Relaxed structures: AgHg2BSe4

Biaxial strain was applied to AgHg2BSe4 in the (001) plane. Positive strain is tensile. The atoms and the rest of the lattice relaxed, so that the only stress is the imposed one.

AgHg2BSe4 (I-4), relaxed in optPBE-vdW (VASP):
{"group": "I-4", "cell": {"a": 5.926, "c": 11.561}, "sites": [["Ag", "2a", 0, 0, 0], ["B", "2c", 0, 0.5, 0.25], ["Hg", "2b", 0, 0, 0.5], ["Hg", "2d", 0, 0.5, 0.75], ["Se", "8g", 0.1955, 0.2929, 0.1419]]}

AgHg2BSe4 (I-4), relaxed in HSE06 (our DFT code):
{"group": "I-4", "cell": {"a": 5.785, "c": 11.517}, "sites": [["Ag", "2a", 0, 0, 0], ["B", "2c", 0, 0.5, 0.25], ["Hg", "2b", 0, 0, 0.5], ["Hg", "2d", 0, 0.5, 0.75], ["Se", "8g", 0.2008, 0.2932, 0.1426]]}

AgHg2BSe4 (I-4), relaxed in LDA (CP2K):
{"group": "I-4", "cell": {"a": 5.722, "c": 11.223}, "sites": [["Ag", "2a", 0, 0, 0], ["B", "2c", 0, 0.5, 0.25], ["Hg", "2b", 0, 0, 0.5], ["Hg", "2d", 0, 0.5, 0.75], ["Se", "8g", 0.1989, 0.2895, 0.1408]]}

AgHg2BSe4 (I-4), -1.6% biaxial strain in the (001) plane, relaxed in r2SCAN (our DFT code):
{"group": "I-4", "cell": {"a": 5.715, "c": 11.699}, "sites": [["Ag", "2a", 0, 0, 0], ["B", "2c", 0, 0.5, 0.25], ["Hg", "2b", 0, 0, 0.5], ["Hg", "2d", 0, 0.5, 0.75], ["Se", "8g", 0.1995, 0.2911, 0.1425]]}

AgHg2BSe4 (I-4), -1.6% biaxial strain in the (001) plane, relaxed in PBEsol (our DFT code):
{"group": "I-4", "cell": {"a": 5.669, "c": 11.573}, "sites": [["Ag", "2a", 0, 0, 0], ["B", "2c", 0, 0.5, 0.25], ["Hg", "2b", 0, 0, 0.5], ["Hg", "2d", 0, 0.5, 0.75], ["Se", "8g", 0.1988, 0.2891, 0.1416]]}

AgHg2BSe4 (I-4), -1.6% biaxial strain in the (001) plane, relaxed in optPBE-vdW (VASP):
{"group": "I-4", "cell": {"a": 5.832, "c": 11.818}, "sites": [["Ag", "2a", 0, 0, 0], ["B", "2c", 0, 0.5, 0.25], ["Hg", "2b", 0, 0, 0.5], ["Hg", "2d", 0, 0.5, 0.75], ["Se", "8g", 0.1961, 0.2916, 0.1425]]}

AgHg2BSe4 (I-4), -1.6% biaxial strain in the (001) plane, relaxed in HSE06 (our DFT code):
{"group": "I-4", "cell": {"a": 5.692, "c": 11.749}, "sites": [["Ag", "2a", 0, 0, 0], ["B", "2c", 0, 0.5, 0.25], ["Hg", "2b", 0, 0, 0.5], ["Hg", "2d", 0, 0.5, 0.75], ["Se", "8g", 0.2012, 0.2921, 0.1431]]}

AgHg2BSe4 (I-4), -0.8% biaxial strain in the (001) plane, relaxed in r2SCAN (our DFT code):
{"group": "I-4", "cell": {"a": 5.762, "c": 11.575}, "sites": [["Ag", "2a", 0, 0, 0], ["B", "2c", 0, 0.5, 0.25], ["Hg", "2b", 0, 0, 0.5], ["Hg", "2d", 0, 0.5, 0.75], ["Se", "8g", 0.1993, 0.2916, 0.1423]]}

AgHg2BSe4 (I-4), -0.8% biaxial strain in the (001) plane, relaxed in PBEsol (our DFT code):
{"group": "I-4", "cell": {"a": 5.715, "c": 11.447}, "sites": [["Ag", "2a", 0, 0, 0], ["B", "2c", 0, 0.5, 0.25], ["Hg", "2b", 0, 0, 0.5], ["Hg", "2d", 0, 0.5, 0.75], ["Se", "8g", 0.1987, 0.2896, 0.1414]]}

AgHg2BSe4 (I-4), -0.8% biaxial strain in the (001) plane, relaxed in optPBE-vdW (VASP):
{"group": "I-4", "cell": {"a": 5.879, "c": 11.689}, "sites": [["Ag", "2a", 0, 0, 0], ["B", "2c", 0, 0.5, 0.25], ["Hg", "2b", 0, 0, 0.5], ["Hg", "2d", 0, 0.5, 0.75], ["Se", "8g", 0.1958, 0.2923, 0.1422]]}

AgHg2BSe4 (I-4), -0.8% biaxial strain in the (001) plane, relaxed in HSE06 (our DFT code):
{"group": "I-4", "cell": {"a": 5.739, "c": 11.633}, "sites": [["Ag", "2a", 0, 0, 0], ["B", "2c", 0, 0.5, 0.25], ["Hg", "2b", 0, 0, 0.5], ["Hg", "2d", 0, 0.5, 0.75], ["Se", "8g", 0.201, 0.2927, 0.1429]]}

AgHg2BSe4 (I-4), +0.8% biaxial strain in the (001) plane, relaxed in r2SCAN (our DFT code):
{"group": "I-4", "cell": {"a": 5.855, "c": 11.323}, "sites": [["Ag", "2a", 0, 0, 0], ["B", "2c", 0, 0.5, 0.25], ["Hg", "2b", 0, 0, 0.5], ["Hg", "2d", 0, 0.5, 0.75], ["Se", "8g", 0.1988, 0.2927, 0.1417]]}

AgHg2BSe4 (I-4), +0.8% biaxial strain in the (001) plane, relaxed in PBEsol (our DFT code):
{"group": "I-4", "cell": {"a": 5.807, "c": 11.191}, "sites": [["Ag", "2a", 0, 0, 0], ["B", "2c", 0, 0.5, 0.25], ["Hg", "2b", 0, 0, 0.5], ["Hg", "2d", 0, 0.5, 0.75], ["Se", "8g", 0.1982, 0.2907, 0.1408]]}

AgHg2BSe4 (I-4), +0.8% biaxial strain in the (001) plane, relaxed in optPBE-vdW (VASP):
{"group": "I-4", "cell": {"a": 5.974, "c": 11.428}, "sites": [["Ag", "2a", 0, 0, 0], ["B", "2c", 0, 0.5, 0.25], ["Hg", "2b", 0, 0, 0.5], ["Hg", "2d", 0, 0.5, 0.75], ["Se", "8g", 0.1952, 0.2936, 0.1416]]}

AgHg2BSe4 (I-4), +0.8% biaxial strain in the (001) plane, relaxed in HSE06 (our DFT code):
{"group": "I-4", "cell": {"a": 5.831, "c": 11.398}, "sites": [["Ag", "2a", 0, 0, 0], ["B", "2c", 0, 0.5, 0.25], ["Hg", "2b", 0, 0, 0.5], ["Hg", "2d", 0, 0.5, 0.75], ["Se", "8g", 0.2006, 0.2937, 0.1424]]}

AgHg2BSe4 (I-4), +1.6% biaxial strain in the (001) plane, relaxed in r2SCAN (our DFT code):
{"group": "I-4", "cell": {"a": 5.901, "c": 11.195}, "sites": [["Ag", "2a", 0, 0, 0], ["B", "2c", 0, 0.5, 0.25], ["Hg", "2b", 0, 0, 0.5], ["Hg", "2d", 0, 0.5, 0.75], ["Se", "8g", 0.1985, 0.2933, 0.1414]]}

AgHg2BSe4 (I-4), +1.6% biaxial strain in the (001) plane, relaxed in PBEsol (our DFT code):
{"group": "I-4", "cell": {"a": 5.853, "c": 11.06}, "sites": [["Ag", "2a", 0, 0, 0], ["B", "2c", 0, 0.5, 0.25], ["Hg", "2b", 0, 0, 0.5], ["Hg", "2d", 0, 0.5, 0.75], ["Se", "8g", 0.198, 0.2912, 0.1405]]}

AgHg2BSe4 (I-4), +1.6% biaxial strain in the (001) plane, relaxed in optPBE-vdW (VASP):
{"group": "I-4", "cell": {"a": 6.022, "c": 11.295}, "sites": [["Ag", "2a", 0, 0, 0], ["B", "2c", 0, 0.5, 0.25], ["Hg", "2b", 0, 0, 0.5], ["Hg", "2d", 0, 0.5, 0.75], ["Se", "8g", 0.1948, 0.2942, 0.1412]]}

AgHg2BSe4 (I-4), +1.6% biaxial strain in the (001) plane, relaxed in HSE06 (our DFT code):
{"group": "I-4", "cell": {"a": 5.878, "c": 11.278}, "sites": [["Ag", "2a", 0, 0, 0], ["B", "2c", 0, 0.5, 0.25], ["Hg", "2b", 0, 0, 0.5], ["Hg", "2d", 0, 0.5, 0.75], ["Se", "8g", 0.2004, 0.2943, 0.1421]]}

AgHg2BSe4 (I-4), +1.6% biaxial strain in the (001) plane, relaxed in LDA (CP2K):
{"group": "I-4", "cell": {"a": 5.813, "c": 10.964}, "sites": [["Ag", "2a", 0, 0, 0], ["B", "2c", 0, 0.5, 0.25], ["Hg", "2b", 0, 0, 0.5], ["Hg", "2d", 0, 0.5, 0.75], ["Se", "8g", 0.1985, 0.2905, 0.1403]]}

AgHg2BSe4 (I-4), +1.6% biaxial strain in the (001) plane, other dimensions held, relaxed in r2SCAN (our DFT code):
{"group": "I-4", "cell": {"a": 5.901, "c": 11.45}, "sites": [["Ag", "2a", 0, 0, 0], ["B", "2c", 0, 0.5, 0.25], ["Hg", "2b", 0, 0, 0.5], ["Hg", "2d", 0, 0.5, 0.75], ["Se", "8g", 0.1984, 0.2935, 0.142]]}

AgHg2BSe4 (I-4), +1.6% biaxial strain in the (001) plane, other dimensions held, relaxed in PBEsol (our DFT code):
{"group": "I-4", "cell": {"a": 5.853, "c": 11.32}, "sites": [["Ag", "2a", 0, 0, 0], ["B", "2c", 0, 0.5, 0.25], ["Hg", "2b", 0, 0, 0.5], ["Hg", "2d", 0, 0.5, 0.75], ["Se", "8g", 0.1978, 0.2913, 0.1411]]}

AgHg2BSe4 (I-4), +1.6% biaxial strain in the (001) plane, other dimensions held, relaxed in optPBE-vdW (VASP):
{"group": "I-4", "cell": {"a": 6.022, "c": 11.56}, "sites": [["Ag", "2a", 0, 0, 0], ["B", "2c", 0, 0.5, 0.25], ["Hg", "2b", 0, 0, 0.5], ["Hg", "2d", 0, 0.5, 0.75], ["Se", "8g", 0.1946, 0.2944, 0.1419]]}

AgHg2BSe4 (I-4), +1.6% biaxial strain in the (001) plane, other dimensions held, relaxed in HSE06 (our DFT code):
{"group": "I-4", "cell": {"a": 5.878, "c": 11.516}, "sites": [["Ag", "2a", 0, 0, 0], ["B", "2c", 0, 0.5, 0.25], ["Hg", "2b", 0, 0, 0.5], ["Hg", "2d", 0, 0.5, 0.75], ["Se", "8g", 0.2005, 0.2946, 0.1427]]}
